Computed properties of CaCo2SiSn (I4mm)

This crystal was modelled from CaCo2SiGe (I4mm) by replacing Ge by Sb, then replacing Sb by Sn.

How was it computed?
We optimised the atoms and lattice with plane-wave r2SCAN, keeping the symmetry. For comparison we relaxed it with the hybrid HSE06, PBEsol and the machine-learned potential MACE-MPA-0.

Computing times, on virtual CPUs of a shared Intel Xeon server
Method | k-points | One run
r2SCAN | 9×9×9 | 2.4 min on 1 CPU
PBEsol | 9×9×9 | 89 s on 1 CPU
r2SCAN+rVV10 | 9×9×9 | 91 s on 1 CPU
HSE06 | 7×7×7 | 2.9 min on 4 CPUs
HISS | 7×7×7 | 4.9 min on 2 CPUs
MACE-MPA-0 | n/a | under 1 s on 1 CPU
One run is the wall time to compute the 5-atom cell from scratch, at fixed geometry with those k-points, plus any analysis of its bands, orbitals and charges, which differs between methods.

The properties listed below are for a state with no moment on Co. HSE06 tends to make a metal's bands too wide and its moments too large, so a GGA is often nearer to measurement. The density of states is a broadened average over interpolated bands, and can be 20% or more from the value at the Fermi level itself.

Where are the atoms?
Tetragonal, I4mm (No. 107), with a = 3.994 Å, c = 10.740 Å
Si 2a (0, 0, 0.6403)
Ca 2a (0, 0, 0.0151)
Co 4b (0, 1/2, 0.2336)
Sn 2a (0, 0, 0.3728)

What does the calculation predict?
Formation energy (eV/atom): r2SCAN gives −0.324, HSE06 gives −0.182, PBEsol gives −0.446, MACE-MPA-0 gives −0.392
Volume per atom (Å³): r2SCAN gives 17.13, HSE06 gives 17.00, PBEsol gives 16.78, MACE-MPA-0 gives 17.15
Bulk modulus (GPa): PBEsol gives 100, MACE-MPA-0 gives 105
Density of states at E_F (states/eV per atom): r2SCAN gives 0.37, HSE06 gives 0.23, PBEsol gives 0.45
Shear modulus (GPa): PBEsol gives 58, MACE-MPA-0 gives 48
Debye temperature from elasticity (K): PBEsol gives 401, MACE-MPA-0 gives 368
Highest phonon at Γ (cm⁻¹): r2SCAN gives 401, HSE06 gives 407, PBEsol gives 407, MACE-MPA-0 gives 329

It has no band gap in r2SCAN. It has none in HSE06 or HISS either.

What is known of its stability?
At 0 K, r2SCAN finds no imaginary vibration at the zone centre.